Crystal record: IrPdZnSn (I-4m2)

The starting structure is a calculated one from the Alexandria database (agm005184104).

Method
The geometry is from r2SCAN (our DFT code, 500 eV cutoff) under symmetry constraints. Single-point runs followed with the hybrid HSE06 (our DFT code). Values from PBEsol (our DFT code) and the machine-learned potential SevenNet-0 follow a separate relaxation.

Computing times, on virtual CPUs of a shared AMD EPYC server
Method | k-points | One run
r2SCAN (our DFT code) | 11×11×11 | 53 s on 1 CPU
r2SCAN (VASP) | 11×11×11 | not given
PBEsol (our DFT code) | 11×11×11 | 37 s on 1 CPU
MS0 (VASP) | 11×11×11 | not given
r2SCAN+SOC (our DFT code) | 11×11×11 | 1.7 min on 1 CPU
HSE06 (our DFT code) | 10×10×10 | 49 s on 6 CPUs
SevenNet-0 | n/a | under 1 s on 1 CPU
PBEsol+DMFT (w2dynamics) | 10×10×10 | not given
One run is the wall time to compute the 4-atom cell from scratch, at fixed geometry with those k-points, plus any analysis of its bands, orbitals and charges, which differs between methods. DMFT's k-points and times are for primitive cells, which can have fewer atoms, and one run covers its bands and all the iterations of its loop.

The Fermi velocity is from interpolated bands, which at times puts it 10 to 20% too low. HSE06 tends to make a metal's bands too wide and its moments too large, so a GGA is often nearer to measurement. The density of states is a broadened average over interpolated bands, and can be 20% or more from the value at the Fermi level itself.

Properties
Property | Method and value
Formation energy (eV/atom) | r2SCAN gives −0.314, PBEsol gives −0.318, SevenNet-0 gives −0.324
Volume per atom (Å³) | r2SCAN gives 15.55, PBEsol gives 15.34, SevenNet-0 gives 16.01
Bulk modulus (GPa) | PBEsol gives 186, SevenNet-0 gives 156
Density of states at E_F (states/eV per atom) | r2SCAN gives 0.32, HSE06 gives 0.25, PBEsol gives 0.33
Shear modulus (GPa) | PBEsol gives 48, SevenNet-0 gives 13
Debye temperature from elasticity (K) | PBEsol gives 259, SevenNet-0 gives 139
Highest phonon at Γ (cm⁻¹) | PBEsol gives 186, SevenNet-0 gives 148
Mean Fermi velocity (10⁵ m/s) | r2SCAN gives 7.7, HSE06 gives 9.7, PBEsol gives 7.4

It has no band gap in r2SCAN. It has none in HSE06 either. Dynamical mean-field theory (PBEsol+DMFT in w2dynamics; U = 5.1 eV and J = 0.7 eV on Pd d) describes the paramagnet at 600 K. Such results depend on U and J. The paramagnet is a Fermi liquid. It has a mass enhancement of 1.0 and no large unscreened d moment.

Stability
At 0 K, PBEsol finds no imaginary vibration at the zone centre.

Structure
data_IrPdZnSn
_symmetry_space_group_name_H-M 'I-4m2'
_symmetry_Int_Tables_number 119
_cell_length_a 4.156
_cell_length_b 4.156
_cell_length_c 7.202
_cell_angle_alpha 90
_cell_angle_beta 90
_cell_angle_gamma 90
loop_
_atom_site_label
_atom_site_fract_x
_atom_site_fract_y
_atom_site_fract_z
Zn1 0 0.5 0.25
Pd1 0 0 0.5
Sn1 0.5 0 0.25
Ir1 0 0 0